Relaxed structures: BaAuO2

In BaAuO2, a fraction x of the Ba atoms was replaced by Sr. Every composition used one cell of 12 atoms with 3 of these sites, and the atoms and the lattice relaxed.

BaAuO2 (C2/m), relaxed in r2SCAN (our DFT code):
{"group": "C2/m", "cell": {"a": 7.32, "b": 4.228, "c": 6.491, "beta": 112.07}, "sites": [["Au", "2d", 0, 0.5, 0.5], ["Ba", "2a", 0, 0, 0], ["O", "4i", 0.1059, 0.5, 0.8176]]}

BaAuO2 (C2/m), relaxed in PBEsol (our DFT code):
{"group": "C2/m", "cell": {"a": 7.244, "b": 4.184, "c": 6.433, "beta": 112.04}, "sites": [["Au", "2d", 0, 0.5, 0.5], ["Ba", "2a", 0, 0, 0], ["O", "4i", 0.1064, 0.5, 0.8193]]}

BaAuO2 (C2/m), relaxed in r2SCAN+D3(BJ)-ATM (our DFT code):
{"group": "C2/m", "cell": {"a": 7.282, "b": 4.207, "c": 6.484, "beta": 111.98}, "sites": [["Au", "2d", 0, 0.5, 0.5], ["Ba", "2a", 0, 0, 0], ["O", "4i", 0.1058, 0.5, 0.8175]]}

BaAuO2 (C2/m), relaxed in TM (VASP):
{"group": "C2/m", "cell": {"a": 7.297, "b": 4.215, "c": 6.456, "beta": 112.14}, "sites": [["Au", "2d", 0, 0.5, 0.5], ["Ba", "2a", 0, 0, 0], ["O", "4i", 0.1071, 0.5, 0.8213]]}

BaAuO2 (C2/m), relaxed in HSE06 (our DFT code):
{"group": "C2/m", "cell": {"a": 7.305, "b": 4.219, "c": 6.515, "beta": 111.94}, "sites": [["Au", "2d", 0, 0.5, 0.5], ["Ba", "2a", 0, 0, 0], ["O", "4i", 0.105, 0.5, 0.815]]}

BaAuO2 (C2/m), relaxed in WC (SIESTA):
{"group": "C2/m", "cell": {"a": 7.191, "b": 4.154, "c": 6.448, "beta": 111.81}, "sites": [["Au", "2d", 0, 0.5, 0.5], ["Ba", "2a", 0, 0, 0], ["O", "4i", 0.1072, 0.5, 0.8216]]}

Ba2SrAu3O6 (C2/m), relaxed in PBEsol (our DFT code):
{"group": "C2/m", "cell": {"a": 7.066, "b": 12.233, "c": 6.413, "beta": 111.62}, "sites": [["Au", "2d", 0, 0.5, 0.5], ["Au", "4h", 0, 0.1582, 0.5], ["Ba", "4g", 0, 0.3332, 0], ["O", "4i", 0.12, 0.5, 0.8191], ["O", "8j", 0.0996, 0.1593, 0.8194], ["Sr", "2a", 0, 0, 0]]}

Ba2SrAu3O6 (C2/m), relaxed in r2SCAN+D3(BJ)-ATM (our DFT code):
{"group": "C2/m", "cell": {"a": 7.09, "b": 12.276, "c": 6.466, "beta": 111.49}, "sites": [["Au", "2d", 0, 0.5, 0.5], ["Au", "4h", 0, 0.1581, 0.5], ["Ba", "4g", 0, 0.3332, 0], ["O", "4i", 0.1207, 0.5, 0.8169], ["O", "8j", 0.0982, 0.1588, 0.8174], ["Sr", "2a", 0, 0, 0]]}

Ba2SrAu3O6 (C2/m), relaxed in TM (VASP):
{"group": "C2/m", "cell": {"a": 7.109, "b": 12.304, "c": 6.454, "beta": 111.62}, "sites": [["Au", "2d", 0, 0.5, 0.5], ["Au", "4h", 0, 0.1583, 0.5], ["Ba", "4g", 0, 0.3332, 0], ["O", "4i", 0.1208, 0.5, 0.8199], ["O", "8j", 0.0997, 0.1593, 0.8203], ["Sr", "2a", 0, 0, 0]]}

Ba2SrAu3O6 (C2/m), relaxed in HSE06 (our DFT code) (doubtful: the cells may differ in a second way, such as a distortion that only some of them made, so their differences needn't come from the stated change):
{"group": "C2/m", "cell": {"a": 7.079, "b": 12.47, "c": 6.455, "beta": 110.81}, "sites": [["Au", "2d", 0, 0.5, 0.5], ["Au", "4h", 0, 0.1596, 0.5], ["Ba", "4g", 0, 0.333, 0], ["O", "4i", 0.1184, 0.5, 0.8132], ["O", "8j", 0.102, 0.1597, 0.8164], ["Sr", "2a", 0, 0, 0]]}

Ba2SrAu3O6 (C2/m), relaxed in WC (SIESTA):
{"group": "C2/m", "cell": {"a": 7.018, "b": 12.153, "c": 6.43, "beta": 111.41}, "sites": [["Au", "2d", 0, 0.5, 0.5], ["Au", "4h", 0, 0.1585, 0.5], ["Ba", "4g", 0, 0.3333, 0], ["O", "4i", 0.1209, 0.5, 0.8214], ["O", "8j", 0.1002, 0.1595, 0.8217], ["Sr", "2a", 0, 0, 0]]}

BaSr2Au3O6 (C2/m), relaxed in PBEsol (our DFT code):
{"group": "C2/m", "cell": {"a": 6.899, "b": 11.945, "c": 6.383, "beta": 111.21}, "sites": [["Au", "2c", 0, 0, 0.5], ["Au", "4h", 0, 0.3244, 0.5], ["Ba", "2b", 0, 0.5, 0], ["O", "4i", 0.0936, 0, 0.82], ["O", "8j", 0.1132, 0.3262, 0.8201], ["Sr", "4g", 0, 0.1663, 0]]}

BaSr2Au3O6 (C2/m), relaxed in r2SCAN+D3(BJ)-ATM (our DFT code):
{"group": "C2/m", "cell": {"a": 6.912, "b": 11.967, "c": 6.437, "beta": 111.03}, "sites": [["Au", "2c", 0, 0, 0.5], ["Au", "4h", 0, 0.3243, 0.5], ["Ba", "2b", 0, 0.5, 0], ["O", "4i", 0.0914, 0, 0.8177], ["O", "8j", 0.1132, 0.3257, 0.8179], ["Sr", "4g", 0, 0.1664, 0]]}

BaSr2Au3O6 (C2/m), relaxed in TM (VASP):
{"group": "C2/m", "cell": {"a": 6.935, "b": 12.006, "c": 6.433, "beta": 111.08}, "sites": [["Au", "2c", 0, 0, 0.5], ["Au", "4h", 0, 0.3244, 0.5], ["Ba", "2b", 0, 0.5, 0], ["O", "4i", 0.0932, 0, 0.8202], ["O", "8j", 0.1138, 0.3262, 0.8203], ["Sr", "4g", 0, 0.1664, 0]]}

BaSr2Au3O6 (C2/m), relaxed in HSE06 (our DFT code) (doubtful: the cells may differ in a second way, such as a distortion that only some of them made, so their differences needn't come from the stated change):
{"group": "C2/m", "cell": {"a": 7.001, "b": 12.041, "c": 6.452, "beta": 111.43}, "sites": [["Au", "2c", 0, 0, 0.5], ["Au", "4h", 0, 0.3237, 0.5], ["Ba", "2b", 0, 0.5, 0], ["O", "4i", 0.0939, 0, 0.8173], ["O", "8j", 0.1129, 0.3272, 0.8166], ["Sr", "4g", 0, 0.1667, 0]]}

BaSr2Au3O6 (C2/m), relaxed in WC (SIESTA):
{"group": "C2/m", "cell": {"a": 6.856, "b": 11.872, "c": 6.403, "beta": 111.01}, "sites": [["Au", "2c", 0, 0, 0.5], ["Au", "4h", 0, 0.3248, 0.5], ["Ba", "2b", 0, 0.5, 0], ["O", "4i", 0.0938, 0, 0.8222], ["O", "8j", 0.114, 0.3264, 0.8223], ["Sr", "4g", 0, 0.1665, 0]]}

SrAuO2 (R-3m), relaxed in PBEsol (our DFT code):
{"group": "R-3m", "cell": {"a": 3.891, "c": 17.814}, "sites": [["Au", "3b", 0, 0, 0.5], ["O", "6c", 0, 0, 0.393], ["Sr", "3a", 0, 0, 0]]}

SrAuO2 (R-3m), relaxed in r2SCAN+D3(BJ)-ATM (our DFT code):
{"group": "R-3m", "cell": {"a": 3.893, "c": 17.984}, "sites": [["Au", "3b", 0, 0, 0.5], ["O", "6c", 0, 0, 0.3937], ["Sr", "3a", 0, 0, 0]]}

SrAuO2 (started in R-3m), relaxed in TM (VASP):
{"group": "C2/m", "cell": {"a": 6.771, "b": 3.909, "c": 6.411, "beta": 110.62}, "sites": [["Au", "2d", 0, 0.5, 0.5], ["O", "4i", 0.1069, 0.5, 0.8206], ["Sr", "2a", 0, 0, 0]]}

SrAuO2 (started in R-3m), relaxed in HSE06 (our DFT code):
{"group": "C2/m", "cell": {"a": 6.813, "b": 3.932, "c": 6.402, "beta": 110.78}, "sites": [["Au", "2d", 0, 0.5, 0.5], ["O", "4i", 0.1062, 0.5, 0.8183], ["Sr", "2a", 0, 0, 0]]}

SrAuO2 (started in R-3m), relaxed in WC (SIESTA):
{"group": "C2/m", "cell": {"a": 6.7, "b": 3.868, "c": 6.372, "beta": 110.53}, "sites": [["Au", "2d", 0, 0.5, 0.5], ["O", "4i", 0.1077, 0.5, 0.8231], ["Sr", "2a", 0, 0, 0]]}
